Relaxed structures: Cs2ClBr

In Cs2ClBr, one Cl atom in 8 was replaced by O, S or Se. All runs used one cell of 32 atoms, in which the atoms and the lattice relaxed.

Cs2ClBr (P4/mmm), relaxed in PBEsol (VASP):
{"group": "P4/mmm", "cell": {"a": 5.891, "c": 4.168}, "sites": [["Br", "1d", 0.5, 0.5, 0.5], ["Cl", "1b", 0, 0, 0.5], ["Cs", "2f", 0, 0.5, 0]]}

O substituting for Cl in Cs2ClBr (P4/mmm), 1 in 8, spin-polarized, relaxed in PBEsol (VASP):
{"group": "Fmm2", "cell": {"a": 16.678, "b": 16.686, "c": 16.745}, "sites": [["Br", "4a", 0, 0, 0.1281], ["Br", "4a", 0, 0, 0.632], ["Br", "8b", 0.25, 0.25, 0.3736], ["Br", "8c", 0, 0.2489, 0.6223], ["Br", "8d", 0.2476, 0, 0.8701], ["Cl", "4a", 0, 0, 0.3767], ["Cl", "8b", 0.25, 0.25, 0.1257], ["Cl", "8c", 0, 0.2469, 0.8684], ["Cl", "8d", 0.2484, 0, 0.6233], ["Cs", "16e", 0.1211, 0.1212, 0.998], ["Cs", "16e", 0.1241, 0.1249, 0.2483], ["Cs", "16e", 0.1267, 0.1258, 0.4978], ["Cs", "16e", 0.131, 0.1303, 0.7434], ["O", "4a", 0, 0, 0.961]]}

S substituting for Cl in Cs2ClBr (P4/mmm), 1 in 8, spin-polarized, relaxed in PBEsol (VASP):
{"group": "I4/mmm", "cell": {"a": 11.766, "c": 16.765}, "sites": [["Br", "8f", 0.25, 0.25, 0.25], ["Br", "8h", 0.2479, 0.2479, 0.5], ["Cl", "2a", 0, 0, 0], ["Cl", "4c", 0, 0.5, 0], ["Cl", "4d", 0, 0.5, 0.25], ["Cl", "4e", 0, 0, 0.2458], ["Cs", "16n", 0, 0.2502, 0.1244], ["Cs", "16n", 0, 0.2504, 0.3732], ["S", "2b", 0, 0, 0.5]]}

Se substituting for Cl in Cs2ClBr (P4/mmm), 1 in 8, spin-polarized, relaxed in PBEsol (VASP):
{"group": "I4/mmm", "cell": {"a": 11.789, "c": 16.807}, "sites": [["Br", "8f", 0.25, 0.25, 0.25], ["Br", "8h", 0.2479, 0.2479, 0.5], ["Cl", "2a", 0, 0, 0], ["Cl", "4c", 0, 0.5, 0], ["Cl", "4d", 0, 0.5, 0.25], ["Cl", "4e", 0, 0, 0.2444], ["Cs", "16n", 0, 0.2493, 0.1241], ["Cs", "16n", 0, 0.2533, 0.3721], ["Se", "2b", 0, 0, 0.5]]}
